Cubic AuScAg2 from first principles

This crystal was derived from AuCuZn2 (Fm-3m) by replacing Cu by Sc, then replacing Zn by Ag.

Method
The geometry is from PBE (VASP, 450 eV cutoff) under symmetry constraints. Values from the machine-learned potential PET-MAD-S 1.6 and r2SCAN (GPAW) follow a separate relaxation.

Computing times, on virtual CPUs of a shared server
Method | k-points | One run
PBE (VASP) | 9×9×9 | not given
r2SCAN (GPAW) | 9×9×9 | 4.3 min on 2 CPUs
PET-MAD-S 1.6 | n/a | under 1 s on 1 CPU
One run is the wall time to compute the 4-atom cell from scratch, at fixed geometry with those k-points, plus any analysis of its bands, orbitals and charges, which differs between methods.

A machine-learned potential finds that this structure, once disturbed, distorts and gains at least 113 meV per atom. The density of states is a broadened average over interpolated bands, and can be 20% or more from the value at the Fermi level itself. The Fermi velocity is from interpolated bands, which at times puts it 10 to 20% too low.

Structure
The crystal is cubic, Fm-3m (No. 225), with a = 6.668 Å. Its sites are Sc 4b (0, 0, 1/2); Ag 8c (1/4, 1/4, 1/4); Au 4a (0, 0, 0).

Stability
At 0 K, PBE finds almost no stiffness against one strain, though PBE in the program GPAW finds no imaginary vibration at the zone centre.

Properties
Formation energy (eV/atom): PBE gives −0.306, PET-MAD-S 1.6 gives −0.284
Volume per atom (Å³): PBE gives 18.53, PET-MAD-S 1.6 gives 18.05, r2SCAN gives 18.14
Density of states at E_F (states/eV per atom): PBE gives 0.69, r2SCAN gives 0.62
Highest phonon at Γ (cm⁻¹): PBE gives 194, PET-MAD-S 1.6 gives 192
Mean Fermi velocity (10⁵ m/s): PBE gives 5.2, r2SCAN gives 5.7

It has no band gap in PBE.